Relaxed structures: Ti2Si2MoC5

In Ti2Si2MoC5, one Si atom in 8 (site 2 of 2) was replaced by Ga or Sb. All runs used one cell of 40 atoms, in which the atoms and the lattice relaxed.

Ti2Si2MoC5 (R3m), relaxed in r2SCAN+D3(BJ)-ATM:
{"group": "R3m", "cell": {"a": 3.172, "c": 40.787}, "sites": [["C", "3a", 0, 0, 0.0027], ["C", "3a", 0, 0, 0.1944], ["C", "3a", 0, 0, 0.4061], ["C", "3a", 0, 0, 0.5988], ["C", "3a", 0, 0, 0.8004], ["Mo", "3a", 0, 0, 0.2458], ["Si", "3a", 0, 0, 0.4518], ["Si", "3a", 0, 0, 0.8467], ["Ti", "3a", 0, 0, 0.0527], ["Ti", "3a", 0, 0, 0.6507]]}

Ga substituting for Si (site 2 of 2) in Ti2Si2MoC5 (R3m), 1 in 8, relaxed in r2SCAN:
{"group": "R3m", "cell": {"a": 6.403, "c": 40.698}, "sites": [["C", "3a", 0, 0, 0.0021], ["C", "3a", 0, 0, 0.1943], ["C", "3a", 0, 0, 0.4056], ["C", "3a", 0, 0, 0.5971], ["C", "3a", 0, 0, 0.799], ["C", "9b", 0.0239, 0.512, 0.1965], ["C", "9b", 0.167, 0.3339, 0.1337], ["C", "9b", 0.1672, 0.3344, 0.7389], ["C", "9b", 0.1676, 0.3352, 0.3357], ["C", "9b", 0.1709, 0.3417, 0.932], ["Ga", "3a", 0, 0, 0.8487], ["Mo", "3a", 0, 0, 0.246], ["Mo", "9b", 0.1702, 0.3403, 0.5791], ["Si", "3a", 0, 0, 0.4516], ["Si", "9b", 0.0009, 0.5005, 0.4516], ["Si", "9b", 0.1669, 0.3339, 0.1801], ["Ti", "3a", 0, 0, 0.0524], ["Ti", "3a", 0, 0, 0.6497], ["Ti", "9b", 0.1669, 0.3338, 0.3859], ["Ti", "9b", 0.1672, 0.3344, 0.9842]]}

Ga substituting for Si (site 2 of 2) in Ti2Si2MoC5 (R3m), 1 in 8, relaxed in PBEsol:
{"group": "R3m", "cell": {"a": 6.369, "c": 40.587}, "sites": [["C", "3a", 0, 0, 0.2008], ["C", "3a", 0, 0, 0.4031], ["C", "3a", 0, 0, 0.5946], ["C", "3a", 0, 0, 0.8056], ["C", "3a", 0, 0, 0.9978], ["C", "9b", 0.0006, 0.5003, 0.1997], ["C", "9b", 0.0007, 0.5003, 0.5945], ["C", "9b", 0.0027, 0.5013, 0.9978], ["C", "9b", 0.0096, 0.5048, 0.401], ["C", "9b", 0.1788, 0.3576, 0.1365], ["Ga", "3a", 0, 0, 0.151], ["Mo", "3a", 0, 0, 0.7543], ["Mo", "9b", 0.0082, 0.5041, 0.754], ["Si", "3a", 0, 0, 0.5485], ["Si", "9b", 0.0001, 0.5001, 0.1532], ["Si", "9b", 0.1671, 0.3341, 0.8817], ["Ti", "3a", 0, 0, 0.3507], ["Ti", "3a", 0, 0, 0.9478], ["Ti", "9b", 0.0004, 0.5002, 0.9478], ["Ti", "9b", 0.0007, 0.5004, 0.3491]]}

Ga substituting for Si (site 2 of 2) in Ti2Si2MoC5 (R3m), 1 in 8, relaxed in r2SCAN+D3(BJ)-ATM:
{"group": "R3m", "cell": {"a": 6.387, "c": 40.611}, "sites": [["C", "3a", 0, 0, 0.0022], ["C", "3a", 0, 0, 0.1943], ["C", "3a", 0, 0, 0.4057], ["C", "3a", 0, 0, 0.5972], ["C", "3a", 0, 0, 0.799], ["C", "9b", 0.0238, 0.5119, 0.1965], ["C", "9b", 0.167, 0.3339, 0.1337], ["C", "9b", 0.1672, 0.3344, 0.7389], ["C", "9b", 0.1676, 0.3352, 0.3357], ["C", "9b", 0.1709, 0.3418, 0.9321], ["Ga", "3a", 0, 0, 0.8487], ["Mo", "3a", 0, 0, 0.2459], ["Mo", "9b", 0.1702, 0.3404, 0.5791], ["Si", "3a", 0, 0, 0.4516], ["Si", "9b", 0.0009, 0.5004, 0.4517], ["Si", "9b", 0.1669, 0.3338, 0.1801], ["Ti", "3a", 0, 0, 0.0524], ["Ti", "3a", 0, 0, 0.6497], ["Ti", "9b", 0.1669, 0.3337, 0.3859], ["Ti", "9b", 0.1672, 0.3344, 0.9842]]}

Sb substituting for Si (site 2 of 2) in Ti2Si2MoC5 (R3m), 1 in 8, relaxed in r2SCAN:
{"group": "R3m", "cell": {"a": 6.387, "c": 41.307}, "sites": [["C", "3a", 0, 0, 0.2041], ["C", "3a", 0, 0, 0.3952], ["C", "3a", 0, 0, 0.5938], ["C", "3a", 0, 0, 0.8056], ["C", "3a", 0, 0, 0.9991], ["C", "9b", 0.0049, 0.5025, 0.595], ["C", "9b", 0.1669, 0.3338, 0.5334], ["C", "9b", 0.1684, 0.3368, 0.7347], ["C", "9b", 0.1701, 0.3401, 0.3296], ["C", "9b", 0.1801, 0.3601, 0.1378], ["Mo", "3a", 0, 0, 0.7528], ["Mo", "9b", 0.1728, 0.3455, 0.0862], ["Sb", "3a", 0, 0, 0.153], ["Si", "3a", 0, 0, 0.5487], ["Si", "9b", 0.0057, 0.5028, 0.5501], ["Si", "9b", 0.1675, 0.3349, 0.4872], ["Ti", "3a", 0, 0, 0.346], ["Ti", "3a", 0, 0, 0.9492], ["Ti", "9b", 0.005, 0.5025, 0.3495], ["Ti", "9b", 0.1672, 0.3344, 0.2806]]}

Sb substituting for Si (site 2 of 2) in Ti2Si2MoC5 (R3m), 1 in 8, relaxed in PBEsol:
{"group": "R3m", "cell": {"a": 6.353, "c": 41.184}, "sites": [["C", "3a", 0, 0, 0.2043], ["C", "3a", 0, 0, 0.3948], ["C", "3a", 0, 0, 0.5939], ["C", "3a", 0, 0, 0.8051], ["C", "3a", 0, 0, 0.9996], ["C", "9b", 0.0057, 0.5028, 0.5952], ["C", "9b", 0.167, 0.3339, 0.5333], ["C", "9b", 0.1689, 0.3377, 0.7347], ["C", "9b", 0.1705, 0.341, 0.3296], ["C", "9b", 0.18, 0.3601, 0.1373], ["Mo", "3a", 0, 0, 0.7528], ["Mo", "9b", 0.1736, 0.3472, 0.0862], ["Sb", "3a", 0, 0, 0.1531], ["Si", "3a", 0, 0, 0.5486], ["Si", "9b", 0.0061, 0.503, 0.5501], ["Si", "9b", 0.1677, 0.3355, 0.487], ["Ti", "3a", 0, 0, 0.3457], ["Ti", "3a", 0, 0, 0.9498], ["Ti", "9b", 0.005, 0.5025, 0.3498], ["Ti", "9b", 0.1673, 0.3347, 0.2809]]}

Sb substituting for Si (site 2 of 2) in Ti2Si2MoC5 (R3m), 1 in 8, relaxed in r2SCAN+D3(BJ)-ATM:
{"group": "R3m", "cell": {"a": 6.372, "c": 41.214}, "sites": [["C", "3a", 0, 0, 0.2042], ["C", "3a", 0, 0, 0.3953], ["C", "3a", 0, 0, 0.5938], ["C", "3a", 0, 0, 0.8056], ["C", "3a", 0, 0, 0.9991], ["C", "9b", 0.0049, 0.5025, 0.595], ["C", "9b", 0.1669, 0.3338, 0.5334], ["C", "9b", 0.1683, 0.3367, 0.7347], ["C", "9b", 0.17, 0.34, 0.3296], ["C", "9b", 0.18, 0.3601, 0.1378], ["Mo", "3a", 0, 0, 0.7529], ["Mo", "9b", 0.1727, 0.3453, 0.0862], ["Sb", "3a", 0, 0, 0.153], ["Si", "3a", 0, 0, 0.5487], ["Si", "9b", 0.0057, 0.5029, 0.5501], ["Si", "9b", 0.1675, 0.335, 0.4872], ["Ti", "3a", 0, 0, 0.346], ["Ti", "3a", 0, 0, 0.9492], ["Ti", "9b", 0.0048, 0.5024, 0.3495], ["Ti", "9b", 0.1673, 0.3345, 0.2806]]}
